Relaxed structures from a DFT study of C on Ti's site in BaTiO3 (P4mm)

They can include metastable forms and reference structures, such as a clean host or a free molecule. Learned potentials proposed many of the starting structures, and made any amorphous part.

A periodic cell (Ba12CO36Ti11, charge -2), relaxed in DD-RSH-CAM:
60
Lattice="-3.972 -7.944 -4.1134 3.972 -7.944 4.1134 -7.944 3.972 4.1134" pbc="T T T"
C -2.537 -5.951 -2.443
Ti -6.041 -5.938 -2.166
O -3.872 -5.947 -2.248
O -1.934 -11.987 -1.968
O -1.936 -8.336 -2.002
O -5.857 -7.9 -1.983
O -7.855 -5.93 -1.969
Ba -3.849 -7.908 -0.118
Ba -3.857 -4.032 -0.127
Ba -3.954 -11.908 -0.014
O -2.024 -13.884 0.143
O -5.866 -9.903 0.122
O -5.822 -5.998 0.137
Ba -7.994 -3.933 0.064
O -5.811 -2.028 0.071
O -1.983 -1.942 0.17
O -2.028 -9.964 0.258
O -2.007 -5.987 0.395
Ti -10.012 -6.064 1.819
Ti -5.972 -9.916 1.887
Ti -5.882 -2.025 1.896
Ti -1.975 -2.021 1.947
Ti -2.018 -9.892 2.048
O -7.836 -6.042 2.014
Ti -5.927 -5.953 1.957
O 2.028 -11.531 2.107
O -7.865 -9.922 2.072
O -0.011 -9.813 2.077
Ti -2.029 -5.983 2.111
O 0.042 -5.961 2.142
O -5.839 -4.005 2.052
O 0.007 -2.1 2.06
O -7.602 -1.996 2.07
O -5.862 0.046 2.051
O -1.903 -11.96 2.164
O -5.895 -11.861 2.168
O -3.961 -9.954 2.245
O -5.89 -8.002 2.174
O -2.011 -7.969 2.233
O 2.043 -7.855 2.151
O -3.958 -5.998 2.244
O -1.991 -3.949 2.173
O -3.853 -1.955 2.166
Ba -8.062 -3.892 3.914
Ba -8.075 -0.129 3.919
Ba -7.985 -7.887 4.036
Ba 0.015 -7.928 4.089
Ba -3.972 -3.958 4.085
Ba -3.93 -0.003 4.064
O -5.968 1.882 4.109
Ba -4.067 -8.003 4.2
O -6.005 -5.835 4.15
O -5.922 -1.985 4.249
O -1.916 -5.915 4.279
O -6.225 -9.92 4.511
Ti -6.081 -5.853 5.972
Ti -6.009 -1.982 6.046
Ti -2.046 -5.982 6.103
O -3.876 -5.878 6.16
Ba -4.006 -3.985 8.149

A periodic cell (Ba12CO36Ti11, charge +1, net moment 1 μB), relaxed in DD-RSH-CAM:
60
Lattice="-3.972 -7.944 -4.1134 3.972 -7.944 4.1134 -7.944 3.972 4.1134" pbc="T T T"
C -2.52 -6.552 -2.596
Ti -6.146 -5.982 -2.155
O -3.602 -6.09 -2.109
O -1.97 -11.887 -1.989
O -3.916 -9.888 -1.987
O -5.909 -7.894 -1.964
O -7.935 -5.984 -2.002
Ba -3.857 -4.045 -0.144
Ba -0.09 -4.021 -0.084
Ba -3.969 -11.9 -0.009
Ba 0.003 -11.935 0.005
Ba -3.948 -7.904 0.007
Ba -7.925 -3.976 -0.033
O -5.939 -9.908 0.116
O -9.949 -5.985 0.125
O -5.827 -2.037 0.052
O -1.974 -13.913 0.168
O -2.012 -9.887 0.152
O -5.933 -5.962 0.153
O -1.979 -1.955 0.191
O -1.974 -5.958 0.351
Ti -5.759 -2.032 1.841
Ti -5.986 -9.917 1.868
Ti -9.938 -6.138 1.926
Ti -1.988 -9.878 1.97
O -0.032 -9.844 2.041
Ti -5.937 -5.951 1.977
O -9.942 -3.641 2.016
Ti -1.944 -1.996 1.964
O -1.92 -11.996 2.117
O -5.936 -11.931 2.113
O 1.993 -11.612 2.097
O -7.87 -9.932 2.148
O -5.966 -7.958 2.139
O 1.988 -7.875 2.123
O -8.007 -5.895 2.097
Ti -2.004 -5.949 2.062
O -5.958 -3.929 2.075
O -3.893 -1.963 2.133
O -7.653 -1.81 2.107
O -5.985 -0.078 2.077
O -3.992 -9.952 2.164
O -2.023 -7.967 2.177
O -4.014 -5.941 2.162
O 0.034 -5.948 2.177
O -1.953 -3.922 2.175
Ba -7.992 -3.888 4.028
Ba -4.046 -7.989 4.14
Ba -0.01 -7.941 4.052
O -6.004 -5.879 4.134
Ba -3.996 -3.961 4.066
Ba -3.986 -0.014 4.086
O -1.988 -5.959 4.271
O -5.918 -1.984 4.32
O -6.03 -10.053 4.551
Ti -6.057 -5.941 5.957
Ti -2.097 -5.908 6.058
Ti -6.006 -2.048 6.08
O -3.93 -5.904 6.17
Ba -4.088 -4.072 8.082

A periodic cell (Ba12CO36Ti11, charge +4, net moment 2 μB), relaxed in DD-RSH-CAM:
60
Lattice="-3.972 -7.944 -4.1134 3.972 -7.944 4.1134 -7.944 3.972 4.1134" pbc="T T T"
Ti -6.219 -5.987 -2.119
O -3.908 -9.853 -1.94
O -5.906 -7.942 -1.937
O -2.914 -7.013 -1.917
O -3.741 -6.178 -1.934
Ba -0.076 -7.912 -0.064
Ba -7.912 -3.98 -0.028
Ba -3.912 -3.978 0.001
O -1.967 -9.956 0.128
O -5.945 -5.956 0.147
O -5.904 -2.005 0.13
O -1.949 -13.965 0.225
O -5.963 -9.958 0.157
O -9.977 -5.951 0.199
O -1.909 -2.003 0.175
Ba -4.047 -8.054 0.252
O -1.995 -5.987 0.308
C -9.307 -1.388 1.415
Ti -6.036 -10.022 1.912
Ti -5.746 -2.017 1.908
O -8.297 -1.939 1.949
O -9.807 -0.32 1.902
Ti -2.004 -9.952 1.952
Ti -9.923 -6.248 1.968
Ti -5.93 -5.969 1.959
Ti -1.937 -5.884 2.003
Ti -1.842 -1.95 1.955
O -1.898 -12.041 2.149
O -7.913 -9.951 2.133
O -3.9 -9.976 2.119
O 0.139 -10.042 2.1
O -1.91 -8.053 2.121
O -5.976 -7.89 2.121
O 0.068 -5.985 2.134
O -8.074 -5.872 2.126
O -4.006 -5.918 2.127
O 1.992 -4.051 2.093
O -1.91 -3.954 2.146
O -6.01 -3.89 2.11
O -3.956 -1.988 2.083
O -5.993 -0.012 2.113
O -4.021 1.959 2.125
O -5.97 -11.88 2.163
Ba -3.826 -7.852 3.903
Ba 0.017 -7.986 4.043
Ba -3.956 -3.971 4.027
Ba -7.992 -0.058 4.029
Ba -7.947 -7.949 4.076
Ba -0.015 -4.001 4.132
Ba -3.95 -0.03 4.094
O -5.969 -5.933 4.187
O -5.985 -1.997 4.232
O -1.98 -5.963 4.287
O -5.81 -9.806 4.438
Ti -5.989 -5.827 5.947
Ti -6.007 -2.038 6.005
Ti -2.087 -6.052 6.066
O -3.988 -6.001 6.19
O -5.954 -3.999 6.156
Ba -4.026 -4.06 8.056

A periodic cell (Ba12CO36Ti11, charge +2), relaxed in r2SCAN:
60
Lattice="-3.972 -7.944 -4.1134 3.972 -7.944 4.1134 -7.944 3.972 4.1134" pbc="T T T"
Ti -6.061 -6.002 -2.176
O -3.904 -9.85 -1.973
O -5.941 -7.978 -2.001
O -2.688 -6.641 -2.024
O -7.926 -6.018 -1.995
O -3.976 -5.952 -2.031
Ba -0.068 -7.892 -0.055
Ba -3.899 -4.054 -0.075
Ba -3.98 -11.921 0.043
Ba -3.975 -7.9 0.042
Ba -7.904 -3.991 -0.036
O -2.001 -13.947 0.094
O -1.969 -9.901 0.058
O -5.961 -5.952 0.142
O -5.921 -2.031 0.107
O -1.922 -2.049 0.1
O -5.933 -9.92 0.161
O -9.944 -5.944 0.159
O -1.96 -5.949 0.354
C -9.596 -1.681 1.493
O -8.407 -2.164 1.921
Ti -5.768 -2.021 1.935
Ti -1.869 -1.999 1.943
O -9.867 -0.407 1.891
Ti -5.976 -9.902 1.983
Ti -2.006 -9.935 1.953
Ti -9.912 -6.22 1.991
Ti -5.928 -5.94 1.982
O -5.945 -11.951 2.146
O -1.944 -11.975 2.088
O -7.912 -9.955 2.124
O 0.095 -10.017 2.108
O -3.904 -9.942 2.088
O -1.924 -8.004 2.147
O 2.009 -7.99 2.096
O -5.972 -7.918 2.106
O -8.037 -5.875 2.126
Ti -1.964 -5.94 2.08
O 2 -4.041 2.097
O -6.007 -3.944 2.143
O -3.943 -2.019 2.088
O -5.998 -0.083 2.134
O 0.065 -5.985 2.167
O -3.997 -5.934 2.165
O -1.914 -3.932 2.187
Ba -7.993 -0.115 4.006
Ba -7.91 -11.899 4.101
Ba -7.922 -7.977 4.124
Ba 0.008 -7.986 4.097
Ba -3.896 -7.924 4.053
Ba -3.942 -3.961 4.102
Ba -3.941 -0.022 4.092
O -5.835 -9.827 4.215
O -5.955 -5.959 4.222
O -5.977 -2.024 4.232
O -1.962 -5.976 4.287
Ti -5.969 -5.869 6.036
Ti -2.04 -5.961 6.122
Ti -5.989 -2.055 6.079
O -3.973 -6.019 6.231

A periodic cell (Ba12CO36Ti11), relaxed in r2SCAN:
60
Lattice="-3.972 -7.944 -4.1134 3.972 -7.944 4.1134 -7.944 3.972 4.1134" pbc="T T T"
C -2.561 -6.542 -2.586
O -2.07 -7.635 -2.102
Ti -6.092 -5.965 -2.125
O -3.644 -6.045 -2.091
O -1.966 -11.893 -2.009
O -3.913 -9.888 -2.001
O -5.887 -7.895 -1.988
O -7.9 -5.928 -2.005
Ba -3.899 -4.018 -0.079
Ba -3.966 -11.901 -0.001
Ba -3.955 -7.917 0.019
Ba -7.935 -3.952 0.011
O -1.949 -13.889 0.136
O -5.931 -9.912 0.088
O -1.997 -9.889 0.106
O -9.94 -5.953 0.1
O -5.909 -5.966 0.107
O -5.873 -2.002 0.056
O -1.986 -1.967 0.111
O -1.996 -5.967 0.309
Ti -5.993 -9.94 1.886
Ti -9.964 -6.112 1.95
Ti -5.94 -1.997 1.929
Ti -1.999 -9.889 1.997
Ti -5.939 -5.927 2.003
Ti -2 -1.997 1.96
O -1.897 -11.955 2.117
O -5.934 -11.883 2.134
O 1.989 -11.686 2.088
O -7.907 -9.919 2.127
O -0.021 -9.859 2.067
O 1.989 -7.879 2.092
Ti -2.015 -5.959 2.071
O -7.983 -5.888 2.085
O -5.874 -3.993 2.079
O -7.694 -1.981 2.097
O -3.869 -1.957 2.128
O -5.885 0.05 2.101
O -3.974 -9.941 2.152
O -5.957 -7.977 2.154
O -2.001 -7.964 2.178
O -3.985 -5.982 2.178
O 0.041 -5.942 2.154
O -1.952 -3.937 2.157
Ba -8.005 -3.893 4.022
Ba -8.029 -0.088 4
Ba -7.935 -7.937 4.118
Ba -0.005 -7.944 4.093
O -5.996 -5.894 4.135
Ba -3.984 -3.965 4.082
Ba -3.96 0.008 4.091
Ba -4.049 -8.012 4.179
O -5.915 -1.968 4.239
O -1.968 -5.943 4.255
O -6.066 -10.042 4.52
Ti -6.05 -5.968 6.006
Ti -2.061 -5.972 6.099
Ti -5.997 -2.041 6.074
O -3.94 -5.923 6.169
Ba -4.083 -4.078 8.087
